Relaxed structures: Y2CrAgC

In Y2CrAgC, one Ag atom in 6 was replaced by Mg, Zn or In. All runs used one cell of 30 atoms, in which the atoms and the lattice relaxed.

Y2CrAgC (P4/mmm), spin-polarized, relaxed in r2SCAN+rVV10:
{"group": "P4/mmm", "cell": {"a": 5.002, "c": 3.879}, "sites": [["Ag", "1c", 0.5, 0.5, 0], ["C", "1b", 0, 0, 0.5], ["Cr", "1a", 0, 0, 0], ["Y", "2e", 0, 0.5, 0.5]]}

Mg substituting for Ag in Y2CrAgC (P4/mmm), 1 in 6, spin-polarized, relaxed in r2SCAN:
{"group": "I4/mmm", "cell": {"a": 7.121, "c": 23.407}, "sites": [["Ag", "2a", 0, 0, 0], ["Ag", "4e", 0, 0, 0.1677], ["Ag", "4e", 0, 0, 0.3354], ["C", "4d", 0, 0.5, 0.25], ["C", "8g", 0, 0.5, 0.0834], ["Cr", "4c", 0, 0.5, 0], ["Cr", "8g", 0, 0.5, 0.1668], ["Mg", "2b", 0, 0, 0.5], ["Y", "8f", 0.25, 0.25, 0.25], ["Y", "16m", 0.2466, 0.2466, 0.0853]]}

Mg substituting for Ag in Y2CrAgC (P4/mmm), 1 in 6, spin-polarized, relaxed in PBEsol:
{"group": "I4/mmm", "cell": {"a": 7.011, "c": 23.029}, "sites": [["Ag", "2a", 0, 0, 0], ["Ag", "4e", 0, 0, 0.1679], ["Ag", "4e", 0, 0, 0.3356], ["C", "4d", 0, 0.5, 0.25], ["C", "8g", 0, 0.5, 0.0833], ["Cr", "4c", 0, 0.5, 0], ["Cr", "8g", 0, 0.5, 0.1668], ["Mg", "2b", 0, 0, 0.5], ["Y", "8f", 0.25, 0.25, 0.25], ["Y", "16m", 0.2468, 0.2468, 0.0851]]}

Mg substituting for Ag in Y2CrAgC (P4/mmm), 1 in 6, spin-polarized, relaxed in r2SCAN+rVV10:
{"group": "I4/mmm", "cell": {"a": 7.093, "c": 23.348}, "sites": [["Ag", "2a", 0, 0, 0], ["Ag", "4e", 0, 0, 0.1678], ["Ag", "4e", 0, 0, 0.3353], ["C", "4d", 0, 0.5, 0.25], ["C", "8g", 0, 0.5, 0.0834], ["Cr", "4c", 0, 0.5, 0], ["Cr", "8g", 0, 0.5, 0.1668], ["Mg", "2b", 0, 0, 0.5], ["Y", "8f", 0.25, 0.25, 0.25], ["Y", "16m", 0.2466, 0.2466, 0.0853]]}

Zn substituting for Ag in Y2CrAgC (P4/mmm), 1 in 6, spin-polarized, relaxed in r2SCAN:
{"group": "I4/mmm", "cell": {"a": 7.095, "c": 23.353}, "sites": [["Ag", "2a", 0, 0, 0], ["Ag", "4e", 0, 0, 0.1663], ["Ag", "4e", 0, 0, 0.3338], ["C", "4d", 0, 0.5, 0.25], ["C", "8g", 0, 0.5, 0.0834], ["Cr", "4c", 0, 0.5, 0], ["Cr", "8g", 0, 0.5, 0.1666], ["Y", "8f", 0.25, 0.25, 0.25], ["Y", "16m", 0.2497, 0.2497, 0.4166], ["Zn", "2b", 0, 0, 0.5]]}

Zn substituting for Ag in Y2CrAgC (P4/mmm), 1 in 6, spin-polarized, relaxed in PBEsol:
{"group": "I4/mmm", "cell": {"a": 6.987, "c": 22.973}, "sites": [["Ag", "2a", 0, 0, 0], ["Ag", "4e", 0, 0, 0.1664], ["Ag", "4e", 0, 0, 0.3339], ["C", "4d", 0, 0.5, 0.25], ["C", "8g", 0, 0.5, 0.0833], ["Cr", "4c", 0, 0.5, 0], ["Cr", "8g", 0, 0.5, 0.1666], ["Y", "8f", 0.25, 0.25, 0.25], ["Y", "16m", 0.2494, 0.2494, 0.4168], ["Zn", "2b", 0, 0, 0.5]]}

Zn substituting for Ag in Y2CrAgC (P4/mmm), 1 in 6, spin-polarized, relaxed in r2SCAN+rVV10:
{"group": "I4/mmm", "cell": {"a": 7.066, "c": 23.29}, "sites": [["Ag", "2a", 0, 0, 0], ["Ag", "4e", 0, 0, 0.1664], ["Ag", "4e", 0, 0, 0.3337], ["C", "4d", 0, 0.5, 0.25], ["C", "8g", 0, 0.5, 0.0834], ["Cr", "4c", 0, 0.5, 0], ["Cr", "8g", 0, 0.5, 0.1666], ["Y", "8f", 0.25, 0.25, 0.25], ["Y", "16m", 0.2498, 0.2498, 0.4165], ["Zn", "2b", 0, 0, 0.5]]}

In substituting for Ag in Y2CrAgC (P4/mmm), 1 in 6, spin-polarized, relaxed in r2SCAN:
{"group": "I4/mmm", "cell": {"a": 7.111, "c": 23.456}, "sites": [["Ag", "2a", 0, 0, 0], ["Ag", "4e", 0, 0, 0.1676], ["Ag", "4e", 0, 0, 0.3328], ["C", "4d", 0, 0.5, 0.25], ["C", "8g", 0, 0.5, 0.084], ["Cr", "4c", 0, 0.5, 0], ["Cr", "8g", 0, 0.5, 0.167], ["In", "2b", 0, 0, 0.5], ["Y", "8f", 0.25, 0.25, 0.25], ["Y", "16m", 0.2469, 0.2469, 0.0854]]}

In substituting for Ag in Y2CrAgC (P4/mmm), 1 in 6, spin-polarized, relaxed in PBEsol:
{"group": "I4/mmm", "cell": {"a": 7.003, "c": 23.064}, "sites": [["Ag", "2a", 0, 0, 0], ["Ag", "4e", 0, 0, 0.1678], ["Ag", "4e", 0, 0, 0.3334], ["C", "4d", 0, 0.5, 0.25], ["C", "8g", 0, 0.5, 0.0838], ["Cr", "4c", 0, 0.5, 0], ["Cr", "8g", 0, 0.5, 0.1668], ["In", "2b", 0, 0, 0.5], ["Y", "8f", 0.25, 0.25, 0.25], ["Y", "16m", 0.2473, 0.2473, 0.0852]]}

In substituting for Ag in Y2CrAgC (P4/mmm), 1 in 6, spin-polarized, relaxed in r2SCAN+rVV10:
{"group": "I4/mmm", "cell": {"a": 7.082, "c": 23.392}, "sites": [["Ag", "2a", 0, 0, 0], ["Ag", "4e", 0, 0, 0.1677], ["Ag", "4e", 0, 0, 0.3329], ["C", "4d", 0, 0.5, 0.25], ["C", "8g", 0, 0.5, 0.084], ["Cr", "4c", 0, 0.5, 0], ["Cr", "8g", 0, 0.5, 0.167], ["In", "2b", 0, 0, 0.5], ["Y", "8f", 0.25, 0.25, 0.25], ["Y", "16m", 0.2469, 0.2469, 0.0854]]}
